Relaxed structures: Mo2Si

One point defect at a time was put into Mo2Si: Si vacancy; Mo vacancy; O interstitial. The perfect cell has 24 atoms. Its lattice was held, and the atoms relaxed.

A neutral Si vacancy in Mo2Si (I4/mcm), 24-atom cell, relaxed in r2SCAN:
{"group": "I422", "cell": {"a": 8.389, "c": 9.837}, "sites": [["Mo", "16k", 0.0901, 0.2442, 0.8838], ["Mo", "16k", 0.0903, 0.2503, 0.3747], ["Si", "2b", 0, 0, 0.5], ["Si", "4c", 0, 0.5, 0], ["Si", "4d", 0, 0.5, 0.25], ["Si", "4e", 0, 0, 0.2435]]}

A neutral Si vacancy in Mo2Si (I4/mcm), 24-atom cell, relaxed in PBEsol:
{"group": "I422", "cell": {"a": 8.353, "c": 9.795}, "sites": [["Mo", "16k", 0.0908, 0.2443, 0.8837], ["Mo", "16k", 0.091, 0.2503, 0.3744], ["Si", "2b", 0, 0, 0.5], ["Si", "4c", 0, 0.5, 0], ["Si", "4d", 0, 0.5, 0.25], ["Si", "4e", 0, 0, 0.2428]]}

A neutral Mo vacancy in Mo2Si (I4/mcm), 24-atom cell, relaxed in r2SCAN:
{"group": "Imm2", "cell": {"a": 8.389, "b": 9.837, "c": 8.389}, "sites": [["Mo", "2a", 0, 0, 0.3443], ["Mo", "2a", 0, 0, 0.6605], ["Mo", "2b", 0, 0.5, 0.637], ["Mo", "4c", 0.1508, 0, 0.9995], ["Mo", "4c", 0.1623, 0.5, 0.0013], ["Mo", "4d", 0, 0.2461, 0.8351], ["Mo", "4d", 0, 0.2469, 0.1573], ["Mo", "8e", 0.1588, 0.2403, 0.5023], ["Si", "8e", 0.2343, 0.3791, 0.2602], ["Si", "8e", 0.2456, 0.3756, 0.7448]]}

A neutral Mo vacancy in Mo2Si (I4/mcm), 24-atom cell, relaxed in PBEsol:
{"group": "Imm2", "cell": {"a": 8.353, "b": 9.795, "c": 8.353}, "sites": [["Mo", "2a", 0, 0, 0.3452], ["Mo", "2a", 0, 0, 0.6604], ["Mo", "2b", 0, 0.5, 0.6373], ["Mo", "4c", 0.1508, 0, 0.9997], ["Mo", "4c", 0.1609, 0.5, 0.0005], ["Mo", "4d", 0, 0.2467, 0.8357], ["Mo", "4d", 0, 0.247, 0.1557], ["Mo", "8e", 0.1585, 0.2404, 0.5026], ["Si", "8e", 0.2338, 0.3791, 0.2601], ["Si", "8e", 0.2461, 0.3756, 0.7451]]}

A neutral O interstitial in Mo2Si (I4/mcm), 24-atom cell, relaxed in r2SCAN:
25
Lattice="0 -5.9321 4.9185 -5.9321 0 4.9185 0 -5.9321 -4.9185" pbc="T T T"
Si -0.098 -5.962 -3.704
Mo -0.941 -7.957 -2.416
Si -0.011 -5.897 -1.206
Mo -3.867 -5.031 -0.229
Mo -1.979 -6.919 -0.071
Mo -0.933 -9.842 -0.019
Mo -0.926 -3.887 0.022
Si -2.948 -8.88 1.233
Si -0.018 -5.95 1.233
Si -2.937 -2.868 1.214
O -3.705 -5.193 1.737
Mo -0.915 -7.984 2.437
Mo -2.063 -10.936 2.469
Mo -3.979 -6.982 2.561
Mo -1.917 -4.919 2.561
Mo -5.062 -3.837 2.554
Si -2.917 -8.904 3.684
Si -3.001 -2.955 3.712
Mo -4.989 -7.965 4.899
Mo -2.057 -6.841 4.884
Mo -5.011 -2.04 4.941
Mo -3.92 -4.978 5.011
Mo -3.894 -6.835 7.388
Mo -5.008 -3.89 7.366
Si -5.926 -5.981 8.602

A neutral O interstitial in Mo2Si (I4/mcm), 24-atom cell, relaxed in PBEsol:
25
Lattice="0 -5.9064 4.8977 -5.9064 0 4.8977 0 -5.9064 -4.8977" pbc="T T T"
Si -0.086 -5.931 -3.688
Mo -0.934 -7.926 -2.415
Si -0.011 -5.881 -1.203
Mo -3.848 -5.011 -0.231
Mo -1.975 -6.884 -0.055
Mo -0.925 -9.797 -0.022
Mo -0.921 -3.872 0.023
Si -2.937 -8.849 1.226
Si -0.011 -5.923 1.226
Si -2.928 -2.868 1.21
O -3.72 -5.139 1.733
Mo -0.922 -7.938 2.43
Mo -2.049 -10.892 2.456
Mo -3.937 -6.937 2.544
Mo -1.923 -4.923 2.544
Mo -5.056 -3.804 2.558
Si -2.907 -8.868 3.67
Si -2.979 -2.943 3.695
Mo -4.969 -7.934 4.876
Mo -2.047 -6.813 4.867
Mo -4.988 -2.032 4.92
Mo -3.893 -4.967 4.981
Mo -4.986 -3.874 7.333
Mo -3.874 -6.81 7.354
Si -5.898 -5.953 8.568
